Relaxed structures: Ga4As3Bi

In Ga4As3Bi, every Ga atom was replaced by Al, In or Tl. Each began in the structure of Ga4As3Bi, and the atoms and the lattice relaxed within its symmetry.

Ga4As3Bi (P-43m), relaxed in PBEsol+D3(BJ) (GPAW):
{"group": "P-43m", "cell": {"a": 5.79}, "sites": [["As", "3c", 0, 0.5, 0.5], ["Bi", "1a", 0, 0, 0], ["Ga", "4e", 0.2612, 0.2612, 0.2612]]}

Ga4As3Bi (P-43m), relaxed in GAM (VASP):
{"group": "P-43m", "cell": {"a": 6.037}, "sites": [["As", "3c", 0, 0.5, 0.5], ["Bi", "1a", 0, 0, 0], ["Ga", "4e", 0.2615, 0.2615, 0.2615]]}

Ga4As3Bi (P-43m), relaxed in LAK (VASP):
{"group": "P-43m", "cell": {"a": 5.953}, "sites": [["As", "3c", 0, 0.5, 0.5], ["Bi", "1a", 0, 0, 0], ["Ga", "4e", 0.2622, 0.2622, 0.2622]]}

Ga4As3Bi (P-43m), relaxed in r2SCAN0 (VASP):
{"group": "P-43m", "cell": {"a": 5.792}, "sites": [["As", "3c", 0, 0.5, 0.5], ["Bi", "1a", 0, 0, 0], ["Ga", "4e", 0.261, 0.261, 0.261]]}

Al4As3Bi (P-43m), relaxed in PBEsol+D3(BJ) (GPAW):
{"group": "P-43m", "cell": {"a": 5.79}, "sites": [["Al", "4e", 0.2621, 0.2621, 0.2621], ["As", "3c", 0, 0.5, 0.5], ["Bi", "1a", 0, 0, 0]]}

Al4As3Bi (P-43m), relaxed in GAM (VASP):
{"group": "P-43m", "cell": {"a": 5.963}, "sites": [["Al", "4e", 0.2624, 0.2624, 0.2624], ["As", "3c", 0, 0.5, 0.5], ["Bi", "1a", 0, 0, 0]]}

Al4As3Bi (P-43m), relaxed in LAK (VASP):
{"group": "P-43m", "cell": {"a": 5.917}, "sites": [["Al", "4e", 0.2622, 0.2622, 0.2622], ["As", "3c", 0, 0.5, 0.5], ["Bi", "1a", 0, 0, 0]]}

Al4As3Bi (P-43m), relaxed in HSE06 (our DFT code):
{"group": "P-43m", "cell": {"a": 5.845}, "sites": [["Al", "4e", 0.2616, 0.2616, 0.2616], ["As", "3c", 0, 0.5, 0.5], ["Bi", "1a", 0, 0, 0]]}

In4As3Bi (P-43m), relaxed in PBEsol+D3(BJ) (GPAW):
{"group": "P-43m", "cell": {"a": 6.169}, "sites": [["As", "3c", 0, 0.5, 0.5], ["Bi", "1a", 0, 0, 0], ["In", "4e", 0.2613, 0.2613, 0.2613]]}

In4As3Bi (P-43m), relaxed in GAM (VASP):
{"group": "P-43m", "cell": {"a": 6.481}, "sites": [["As", "3c", 0, 0.5, 0.5], ["Bi", "1a", 0, 0, 0], ["In", "4e", 0.2612, 0.2612, 0.2612]]}

In4As3Bi (P-43m), relaxed in LAK (VASP):
{"group": "P-43m", "cell": {"a": 6.398}, "sites": [["As", "3c", 0, 0.5, 0.5], ["Bi", "1a", 0, 0, 0], ["In", "4e", 0.2615, 0.2615, 0.2615]]}

In4As3Bi (P-43m), relaxed in HSE06 (our DFT code):
{"group": "P-43m", "cell": {"a": 6.267}, "sites": [["As", "3c", 0, 0.5, 0.5], ["Bi", "1a", 0, 0, 0], ["In", "4e", 0.2608, 0.2608, 0.2608]]}

Tl4As3Bi (P-43m), relaxed in PBEsol+D3(BJ) (GPAW):
{"group": "P-43m", "cell": {"a": 6.303}, "sites": [["As", "3c", 0, 0.5, 0.5], ["Bi", "1a", 0, 0, 0], ["Tl", "4e", 0.2614, 0.2614, 0.2614]]}

Tl4As3Bi (P-43m), relaxed in GAM (VASP):
{"group": "P-43m", "cell": {"a": 6.7}, "sites": [["As", "3c", 0, 0.5, 0.5], ["Bi", "1a", 0, 0, 0], ["Tl", "4e", 0.2613, 0.2613, 0.2613]]}

Tl4As3Bi (P-43m), relaxed in LAK (VASP):
{"group": "P-43m", "cell": {"a": 6.592}, "sites": [["As", "3c", 0, 0.5, 0.5], ["Bi", "1a", 0, 0, 0], ["Tl", "4e", 0.2612, 0.2612, 0.2612]]}

Tl4As3Bi (P-43m), relaxed in HSE06 (our DFT code):
{"group": "P-43m", "cell": {"a": 6.411}, "sites": [["As", "3c", 0, 0.5, 0.5], ["Bi", "1a", 0, 0, 0], ["Tl", "4e", 0.2606, 0.2606, 0.2606]]}

Al4As3Bi (P-43m), held on the lattice of Ga4As3Bi, relaxed in PBEsol+D3(BJ) (GPAW):
{"group": "P-43m", "cell": {"a": 5.791}, "sites": [["Al", "4e", 0.2621, 0.2621, 0.2621], ["As", "3c", 0, 0.5, 0.5], ["Bi", "1a", 0, 0, 0]]}

Al4As3Bi (P-43m), held on the lattice of Ga4As3Bi, relaxed in GAM (VASP):
{"group": "P-43m", "cell": {"a": 6.036}, "sites": [["Al", "4e", 0.2621, 0.2621, 0.2621], ["As", "3c", 0, 0.5, 0.5], ["Bi", "1a", 0, 0, 0]]}

Al4As3Bi (P-43m), held on the lattice of Ga4As3Bi, relaxed in LAK (VASP):
{"group": "P-43m", "cell": {"a": 5.949}, "sites": [["Al", "4e", 0.2621, 0.2621, 0.2621], ["As", "3c", 0, 0.5, 0.5], ["Bi", "1a", 0, 0, 0]]}

Al4As3Bi (P-43m), held on the lattice of Ga4As3Bi, relaxed in HSE06 (our DFT code):
{"group": "P-43m", "cell": {"a": 5.849}, "sites": [["Al", "4e", 0.2616, 0.2616, 0.2616], ["As", "3c", 0, 0.5, 0.5], ["Bi", "1a", 0, 0, 0]]}
